Computed properties of Sn2ScNbO6 (P4/mmm)

This crystal was derived from Sn2BiNbO6 (Pmmm; itself made from PbTiO3 by substitution) by replacing Bi by Ti, then replacing Ti by Sc.

The geometry is from PBE (VASP, 520 eV cutoff) under symmetry constraints. Values from the machine-learned potential SevenNet-0 follow a separate relaxation.

Computing times, on virtual CPUs of a shared server
Method | k-points | One run
PBE (VASP) | 9×9×4 | 3.3 min on 1 CPU
SevenNet-0 | n/a | under 1 s on 1 CPU
One run is the wall time to compute the 10-atom cell from scratch, at fixed geometry with those k-points, plus any analysis of its bands, orbitals and charges, which differs between methods.

A machine-learned potential finds that this structure, once disturbed, distorts and gains at least 108 meV per atom.

Property | Method and value
Band gap (eV) | PBE gives 1.16
Formation energy (eV/atom) | PBE gives −2.177
Volume per atom (Å³) | PBE gives 13.57, SevenNet-0 gives 13.76

In PBE the gap is direct; the valence edge is mainly O p and Sn s; the conduction edge is mainly Nb d.

At 0 K, SevenNet-0 finds it unstable, with imaginary vibration at the zone centre (down to 244i cm⁻¹).

The crystal is tetragonal (P4/mmm). Its primitive cell in extended XYZ format, in Å:
10
Lattice="4.0687 0 0 0 4.0687 0 0 0 8.1955" pbc="T T T"
O 2.034 2.034 6.066
O 2.034 0 0
O 0 2.034 0
O 2.034 2.034 2.129
O 2.034 0 4.098
O 0 2.034 4.098
Nb 2.034 2.034 4.098
Sn 0 0 6.414
Sn 0 0 1.782
Sc 2.034 2.034 0

Sc has 6 O at 2.03 to 2.13 Å; Nb has 6 O at 1.97 to 2.03 Å.